Relaxed structures: In2PSb

One point defect at a time was put into In2PSb: P vacancy (site 1 of 2); Sb vacancy (site 1 of 2); P-on-Sb antisite (site 2 of 2). The perfect cell has 36 atoms. Its lattice was held, and the atoms relaxed.

In2PSb (P1), relaxed in r2SCAN:
36
Lattice="-4.1642 -3.1074 -8.3825 2.7709 6.2148 -8.3798 6.9352 -9.3222 0.0027" pbc="T T T"
In 0.702 0.158 -16.168
In 4.765 -6.206 -14.854
Sb 0.004 -1.55 -14.047
In 2.11 -3.287 -13.43
Sb 4.157 -7.776 -12.57
Sb 4.157 -1.561 -12.57
In 6.202 -3.287 -11.709
In -0.734 -0.18 -11.712
Sb 1.373 -4.658 -11.096
Sb 1.373 1.557 -11.096
In 3.547 -6.206 -10.285
In 3.547 0.009 -10.285
P 5.533 -4.656 -9.638
P -1.402 -1.548 -9.641
In 0.676 -2.951 -8.974
In 0.676 3.264 -8.974
P 2.771 -7.753 -8.38
P 2.771 -1.538 -8.38
P 2.771 4.677 -8.38
In 4.866 -9.165 -7.786
In 4.866 -2.95 -7.786
P 0.009 -4.655 -7.121
P 6.944 -1.548 -7.118
P 0.009 1.56 -7.121
In 1.994 -6.206 -6.475
In 1.994 0.009 -6.475
Sb 4.169 -10.872 -5.665
Sb 4.169 -4.657 -5.665
In -0.66 -3.287 -5.05
In 6.275 -6.394 -5.048
Sb 1.386 -1.561 -4.19
In 3.431 -3.287 -3.329
Sb 5.538 -7.765 -2.713
In 0.777 0.009 -1.905
P 2.762 -4.656 -1.258
In 4.84 -6.058 -0.592

In2PSb (P1), relaxed in PBEsol:
36
Lattice="-4.1413 -3.0938 -8.3505 2.7487 6.1876 -8.3444 6.89 -9.2814 0.0062" pbc="T T T"
In 0.69 0.161 -16.104
In 4.729 -6.18 -14.795
Sb 0.003 -1.538 -13.987
In 2.095 -3.28 -13.381
Sb 4.123 -7.737 -12.516
Sb 4.123 -1.55 -12.516
In 6.15 -3.281 -11.652
In -0.74 -0.188 -11.658
Sb 1.353 -4.633 -11.053
Sb 1.353 1.554 -11.053
In 3.517 -6.18 -10.238
In 3.517 0.008 -10.238
P 5.487 -4.636 -9.591
P -1.403 -1.543 -9.597
In 0.666 -2.934 -8.936
In 0.666 3.254 -8.936
P 2.749 -7.72 -8.344
P 2.749 -1.532 -8.344
P 2.749 4.656 -8.344
In 4.831 -9.12 -7.754
In 4.832 -2.933 -7.754
P 0.011 -4.636 -7.098
P 6.901 -1.542 -7.091
P 0.011 1.552 -7.098
In 1.98 -6.18 -6.45
In 1.98 0.008 -6.45
Sb 4.144 -10.82 -5.637
Sb 4.144 -4.632 -5.637
In 6.236 -6.374 -5.031
In -0.654 -3.28 -5.037
Sb 1.374 -1.55 -4.172
In 3.402 -3.281 -3.307
Sb 5.495 -7.727 -2.703
In 0.768 0.008 -1.893
P 2.738 -4.636 -1.246
In 4.808 -6.028 -0.585

A neutral P vacancy (site 1 of 2) in In2PSb (P1), 36-atom cell, relaxed in r2SCAN:
35
Lattice="-4.1642 -3.1074 -8.3825 2.7709 6.2148 -8.3798 6.9352 -9.3222 0.0027" pbc="T T T"
In 0.66 0.08 -16.153
In 4.809 -6.226 -14.879
In 2.063 -3.243 -13.404
Sb 4.185 -7.741 -12.556
Sb 4.161 -1.52 -12.584
In 6.211 -3.311 -11.817
In -0.765 -0.32 -11.813
Sb 1.393 -4.406 -10.881
Sb 1.521 1.165 -10.937
In 3.552 -6.115 -10.283
In 3.855 -0.382 -9.929
P 5.615 -4.652 -9.714
P -1.52 -1.536 -9.667
In 0.683 3.142 -9.036
In 0.586 -2.681 -8.619
P 2.742 4.627 -8.425
P 2.797 -7.653 -8.341
In 4.958 -2.654 -8.116
In 4.819 -9.145 -7.799
P 7.053 -1.477 -7.08
P -0.061 1.577 -7.11
P -0.057 -4.69 -7.033
In 1.682 -0.389 -6.83
In 2.052 -6.069 -6.434
Sb 4.207 -4.336 -5.813
Sb 3.92 1.291 -5.834
Sb 4.288 -10.975 -5.67
In 6.224 -6.254 -5.103
In -0.616 -3.489 -4.837
Sb 1.352 -1.568 -4.194
In 3.514 -3.142 -3.299
Sb 5.467 -7.669 -2.761
In 0.679 0.025 -1.933
P 2.826 -4.622 -1.285
In 4.905 -5.97 -0.55

A neutral P vacancy (site 1 of 2) in In2PSb (P1), 36-atom cell, relaxed in PBEsol:
35
Lattice="-4.1413 -3.0938 -8.3505 2.7487 6.1876 -8.3444 6.89 -9.2814 0.0062" pbc="T T T"
In 0.654 0.078 -16.083
In 4.766 -6.2 -14.831
In 2.047 -3.222 -13.35
Sb 4.162 -7.705 -12.498
Sb 4.108 -1.48 -12.51
In 6.143 -3.286 -11.779
In -0.766 -0.34 -11.775
Sb 1.512 1.136 -10.88
Sb 1.38 -4.369 -10.829
In 3.527 -6.078 -10.238
In 3.816 -0.399 -9.835
P 5.579 -4.62 -9.667
P -1.516 -1.534 -9.627
In 0.666 3.122 -9.007
In 0.592 -2.658 -8.572
P 2.718 4.597 -8.391
P 2.779 -7.618 -8.302
In 4.901 -2.629 -8.086
In 4.787 -9.109 -7.768
P -0.053 1.559 -7.077
P -0.054 -4.667 -7.007
P 6.999 -1.474 -7.046
In 1.675 -0.417 -6.848
In 2.037 -6.045 -6.403
Sb 4.179 -4.3 -5.785
Sb 3.878 1.264 -5.825
Sb 4.271 -10.942 -5.634
In 6.178 -6.221 -5.098
In -0.588 -3.489 -4.804
Sb 1.353 -1.541 -4.189
In 3.492 -3.12 -3.274
Sb 5.426 -7.623 -2.753
In 0.667 0.021 -1.93
P 2.793 -4.603 -1.282
In 4.865 -5.935 -0.546

A neutral Sb vacancy (site 1 of 2) in In2PSb (P1), 36-atom cell, relaxed in r2SCAN:
35
Lattice="-4.1642 -3.1074 -8.3825 2.7709 6.2148 -8.3798 6.9352 -9.3222 0.0027" pbc="T T T"
In 0.828 0.17 -16.182
In 4.793 -6.278 -14.805
Sb -0.014 -1.512 -14.071
In 2.094 -3.236 -13.409
Sb 3.893 -7.854 -12.626
Sb 4.198 -1.537 -12.53
In 6.243 -3.276 -11.659
In -0.87 -0.179 -11.74
Sb 1.345 -4.692 -11.128
Sb 1.281 1.552 -11.089
In 3.542 -6.21 -10.326
In 3.517 0.046 -10.261
P 5.548 -4.696 -9.592
P -1.397 -1.582 -9.638
In 0.669 -3.014 -8.958
In 0.71 3.218 -8.88
P 2.805 -7.76 -8.381
P 2.827 4.674 -8.389
P 2.708 -1.506 -8.324
In 4.92 -2.762 -8.038
In 4.885 -9.176 -7.793
P 6.966 -1.568 -7.061
P 0.206 -4.703 -7.035
P -0.142 1.686 -6.967
In 2.386 -6.186 -6.357
In 1.88 0.095 -6.385
Sb 4.183 -10.891 -5.634
In 5.51 -5.999 -5.123
In -0.602 -3.286 -5.027
Sb 1.568 -1.704 -4.2
In 3.675 -3.649 -3.583
Sb 5.58 -7.713 -2.779
In 0.82 -0.045 -1.979
P 2.792 -4.664 -1.291
In 4.847 -6.081 -0.579

A neutral Sb vacancy (site 1 of 2) in In2PSb (P1), 36-atom cell, relaxed in PBEsol:
35
Lattice="-4.1413 -3.0938 -8.3505 2.7487 6.1876 -8.3444 6.89 -9.2814 0.0062" pbc="T T T"
In 0.817 0.173 -16.124
In 4.758 -6.249 -14.737
Sb -0.016 -1.506 -14.02
In 2.084 -3.228 -13.364
Sb 3.85 -7.826 -12.573
Sb 4.173 -1.525 -12.475
In -0.874 -0.186 -11.693
In 6.211 -3.252 -11.591
Sb 1.313 -4.68 -11.094
Sb 1.263 1.545 -11.046
In 3.512 -6.179 -10.284
In 3.489 0.038 -10.206
P 5.511 -4.682 -9.554
P -1.396 -1.572 -9.593
In 0.66 -2.998 -8.926
In 0.703 3.205 -8.843
P 2.806 4.658 -8.355
P 2.782 -7.716 -8.339
P 2.68 -1.504 -8.284
In 4.864 -2.801 -7.951
In 4.849 -9.127 -7.755
P 0.204 -4.68 -7.009
P 6.919 -1.573 -7.034
P -0.146 1.69 -6.929
In 1.86 0.094 -6.362
In 2.356 -6.141 -6.331
Sb 4.155 -10.833 -5.603
In 5.462 -5.951 -5.128
In -0.597 -3.267 -5.007
Sb 1.572 -1.699 -4.18
In 3.647 -3.663 -3.588
Sb 5.562 -7.656 -2.78
In 0.818 -0.044 -1.97
P 2.775 -4.645 -1.292
In 4.814 -6.058 -0.569

A neutral P-on-Sb antisite (site 2 of 2) in In2PSb (P1), 36-atom cell, relaxed in r2SCAN:
36
Lattice="-4.1642 -3.1074 -8.3825 2.7709 6.2148 -8.3798 6.9352 -9.3222 0.0027" pbc="T T T"
In 0.7 0.16 -16.141
In 4.809 -6.203 -14.904
Sb -0.019 -1.585 -14.04
In 2.127 -3.28 -13.428
Sb 4.161 -7.774 -12.61
Sb 4.152 -1.543 -12.531
In 6.193 -3.294 -11.706
In -0.71 -0.158 -11.73
Sb 1.332 -4.656 -11.11
Sb 1.402 1.588 -11.106
In 3.523 -6.214 -10.311
In 3.533 0.024 -10.217
P -1.408 -1.579 -9.694
P 5.527 -4.679 -9.634
In 0.677 -2.955 -8.969
In 0.68 3.226 -8.945
P 2.767 -7.752 -8.385
P 2.792 4.671 -8.445
P 2.753 -1.539 -8.309
In 4.854 -9.194 -7.812
In 4.872 -2.958 -7.784
P 0.011 -4.623 -7.068
P 6.961 -1.537 -7.132
P 0.003 1.51 -7.083
In 1.99 -6.204 -6.468
In 1.949 -0.095 -6.305
Sb 4.211 -10.875 -5.654
Sb 4.136 -4.623 -5.644
In 6.243 -6.383 -5.046
In -0.516 -3.162 -4.983
P 1.386 -1.57 -4.188
In 3.287 -3.161 -3.385
Sb 5.563 -7.802 -2.728
In 0.821 -0.096 -2.072
P 2.761 -4.609 -1.288
In 4.843 -6.051 -0.628

A neutral P-on-Sb antisite (site 2 of 2) in In2PSb (P1), 36-atom cell, relaxed in PBEsol:
36
Lattice="-4.1413 -3.0938 -8.3505 2.7487 6.1876 -8.3444 6.89 -9.2814 0.0062" pbc="T T T"
In 0.692 0.167 -16.076
In 4.767 -6.178 -14.846
Sb -0.021 -1.572 -13.983
In 2.112 -3.272 -13.377
Sb 4.127 -7.738 -12.558
Sb 4.118 -1.528 -12.475
In 6.141 -3.29 -11.651
In -0.715 -0.168 -11.676
Sb 1.317 -4.632 -11.066
Sb 1.381 1.585 -11.064
In 3.495 -6.191 -10.265
In 3.504 0.026 -10.167
P -1.412 -1.575 -9.652
P 5.484 -4.661 -9.588
In 0.668 -2.938 -8.931
In 0.671 3.212 -8.903
P 2.769 4.651 -8.41
P 2.745 -7.719 -8.349
P 2.732 -1.53 -8.273
In 4.819 -9.154 -7.78
In 4.838 -2.942 -7.755
P 6.915 -1.528 -7.105
P 0.005 1.498 -7.057
P 0.015 -4.599 -7.041
In 1.976 -6.179 -6.443
In 1.934 -0.099 -6.277
Sb 4.181 -10.826 -5.627
Sb 4.114 -4.598 -5.617
In 6.203 -6.368 -5.028
In -0.509 -3.151 -4.966
P 1.375 -1.559 -4.17
In 3.258 -3.15 -3.367
Sb 5.519 -7.764 -2.714
In 0.813 -0.101 -2.064
P 2.738 -4.582 -1.279
In 4.806 -6.019 -0.622
